Relaxed structures: Si2CGe

One point defect at a time was put into Si2CGe: Si vacancy (4-fold site); Ge-on-Si antisite (4-fold site); F interstitial. The perfect cell has 28 atoms. Its lattice was held, and the atoms relaxed.

Si2CGe (R3m), relaxed in LDA (Quantum ESPRESSO):
{"group": "R3m", "cell": {"a": 3.323, "c": 18.012}, "sites": [["C", "3a", 0, 0, 0.6247], ["Ge", "3a", 0, 0, 0.1186], ["Si", "3a", 0, 0, 0.5196], ["Si", "3a", 0, 0, 0.9871]]}

A neutral Si vacancy (4-fold site) in Si2CGe (R3m), 28-atom cell, relaxed in LDA (Quantum ESPRESSO):
{"group": "R3", "cell": {"a": 8.792, "c": 18.012}, "sites": [["C", "3a", 0, 0, 0.5097], ["C", "9b", 0.0497, 0.8097, 0.1862], ["C", "9b", 0.1438, 0.425, 0.52], ["Ge", "3a", 0, 0, 0.0217], ["Ge", "9b", 0.0311, 0.8481, 0.6894], ["Ge", "9b", 0.1485, 0.4135, 0.0223], ["Si", "3a", 0, 0, 0.1565], ["Si", "9b", 0.0493, 0.8108, 0.8224], ["Si", "9b", 0.0646, 0.8142, 0.2919], ["Si", "9b", 0.1481, 0.4113, 0.6248], ["Si", "9b", 0.1499, 0.4377, 0.1557]]}

A neutral Ge-on-Si antisite (4-fold site) in Si2CGe (R3m), 28-atom cell, relaxed in LDA (Quantum ESPRESSO):
{"group": "R3", "cell": {"a": 8.792, "c": 18.012}, "sites": [["C", "3a", 0, 0, 0.515], ["C", "9b", 0.0481, 0.8095, 0.1849], ["C", "9b", 0.1428, 0.4281, 0.5179], ["Ge", "3a", 0, 0, 0.025], ["Ge", "3a", 0, 0, 0.6255], ["Ge", "9b", 0.05, 0.8027, 0.6921], ["Ge", "9b", 0.1409, 0.4284, 0.0241], ["Si", "3a", 0, 0, 0.1563], ["Si", "9b", 0.046, 0.8099, 0.2898], ["Si", "9b", 0.0477, 0.8093, 0.8228], ["Si", "9b", 0.1429, 0.4306, 0.6227], ["Si", "9b", 0.143, 0.4288, 0.155]]}

A neutral F interstitial in Si2CGe (R3m), 28-atom cell, relaxed in LDA (Quantum ESPRESSO):
29
Lattice="-3.3232 -3.8373 -6.0041 4.9847 -0.9593 -6.0041 1.6616 -4.7966 6.0041" pbc="T T T"
Ge 0.516 -3.543 -8.079
Ge 1.527 -5.992 -8.012
Si 1.6 -6.577 -5.695
Si 0.415 -3.853 -5.676
Si 3.534 -3.698 -5.525
C 3.116 -7.651 -5.43
C -0.864 -4.98 -5.245
C 2.996 -1.877 -5.217
C 1.964 -4.732 -5.043
Si -2.426 -4.756 -4.419
Si 3.648 -7.489 -3.615
Si -0.726 -2.088 -3.435
Si 0.132 -8.068 -3.316
Si 2.879 -1.66 -3.341
Si 1.584 -4.818 -3.213
Si 5.32 -4.249 -2.989
Ge -0.315 -5.913 -2.412
Ge 3.488 -5.553 -2.189
Ge 1.395 -2.842 -1.997
Ge -1.357 -3.686 -1.791
Si -0.06 -6.387 -0.118
Si 3.133 -5.789 0.191
Si 6.116 -5.617 0.217
Si 1.948 -2.822 0.344
F 0.056 -4.869 0.462
C 1.605 -6.886 0.775
C 3.366 -3.971 0.809
C 0.293 -2.686 1.254
Ge 1.641 -5.089 3.911
